NiMoRu2 (P4/mmm)

NiMoRu2 was built from TiMoRu2 (P4/mmm; itself made from NbRu by substitution) by replacing Ti by Ni.

VASP relaxed the cell in PBE, with PBE PAW potentials (Ni, Mo_sv, Ru_pv), a 450 eV cutoff, Gaussian smearing of 0.1 eV. A copy was also relaxed with the machine-learned potential PET-OMat-S.

Computing times, on virtual CPUs of a shared server
Method | k-points | One run
PBE (VASP) | 12×12×6 | 2.8 min on 1 CPU
PET-OMat-S | n/a | under 1 s on 1 CPU
One run is the wall time to compute the 4-atom cell from scratch, at fixed geometry with those k-points, plus any analysis of its bands, orbitals and charges, which differs between methods.

The cell's proportions changed by 24% as it relaxed. The density of states is a broadened average over interpolated bands, and can be 20% or more from the value at the Fermi level itself. The properties listed below are for a state with no moment on Ni. The Fermi velocity is from interpolated bands, which at times puts it 10 to 20% too low.

data_NiMoRu2
_symmetry_space_group_name_H-M 'P4/mmm'
_symmetry_Int_Tables_number 123
_cell_length_a 2.711
_cell_length_b 2.711
_cell_length_c 7.433
_cell_angle_alpha 90
_cell_angle_beta 90
_cell_angle_gamma 90
loop_
_atom_site_label
_atom_site_fract_x
_atom_site_fract_y
_atom_site_fract_z
Ni1 0 0 0
Mo1 0 0 0.5
Ru1 0.5 0.5 0.238

At 0 K, PBE finds no imaginary vibration at the zone centre. In PBE it is unstable against its elements.

Property | Method and value
Formation energy (eV/atom) | PBE gives 0.131, PET-OMat-S gives 0.136
Volume per atom (Å³) | PBE gives 13.66, PET-OMat-S gives 13.61
Bulk modulus (GPa) | PET-OMat-S gives 250
Density of states at E_F (states/eV per atom) | PBE gives 1.30
Highest phonon at Γ (cm⁻¹) | PBE gives 229, PET-OMat-S gives 233
Mean Fermi velocity (10⁵ m/s) | PBE gives 3.5

It has no band gap in PBE, and the states at the Fermi level are mainly Ru d and Ni d.